MgVF6 (P4/mmm)

This crystal was derived from MgTiF6 (Fm-3m) by replacing Ti by V, then rearranging the Mg and V atoms into a pattern of space group P4/mmm.

Method
Structure relaxed by r2SCAN in the program VASP. Relaxed separately: PBEsol (GPAW) and the machine-learned potential MACE-MPA-0.

Computing times, on virtual CPUs of a shared Intel Xeon server
Method | k-points | One run
r2SCAN (VASP) | 7×7×10 | not given
r2SCAN (GPAW) | 7×7×10 | 6.8 min on 8 CPUs
PBEsol (GPAW) | 7×7×10 | 1.7 min on 8 CPUs
MVS (VASP) | 7×7×10 | not given
TPSS (VASP) | 7×7×10 | not given
sX-LDA (VASP) | 4×4×6 | not given
MACE-MPA-0 | n/a | under 1 s on 1 CPU
One run is the wall time to compute the 8-atom cell from scratch, at fixed geometry with those k-points, plus any analysis of its bands, orbitals and charges, which differs between methods.

The spins were started parallel, and another order may lie lower. A review of the runs doubts the band gap from sX-LDA (VASP), as the run may have ended in a false, metastable or unconverged electronic or spin state.

Structure
The crystal is tetragonal (P4/mmm). Its primitive cell in POSCAR format:
MgVF6
1.0
3.8423 -3.8423 0
3.8423 3.8423 0
0 0 3.7778
F Mg V
6 1 1
Direct
0.7453 0.7453 0
0.2721 0.2721 0
0.2721 0.7453 0
0.7453 0.2721 0
0.0087 0.0087 0.5
0.5087 0.5087 0.5
0.0087 0.0087 0
0.5087 0.5087 0

Mg has 6 F at 1.89 to 2.02 Å; V has 6 F at 1.82 to 1.89 Å.

Stability
At 0 K, MACE-MPA-0 finds it unstable, with imaginary vibration in a supercell of 64 atoms (down to 56i cm⁻¹).

Properties
Method | Formation energy (eV/atom) | Spin moment per atom (μB) | Volume per atom (Å³) | Bulk modulus (GPa)
r2SCAN | −3.366 | 0.12 | 13.94 | n/a
PBEsol | −3.035 | 0.12 | 14.20 | n/a
MACE-MPA-0 | n/a | n/a | 15.00 | 74

It has no band gap in r2SCAN. The hybrid HSE06 in the program VASP has no result, as it failed a test of convergence. PBEsol+DMFT in the program w2dynamics has no result, as its self-consistent loop didn't settle.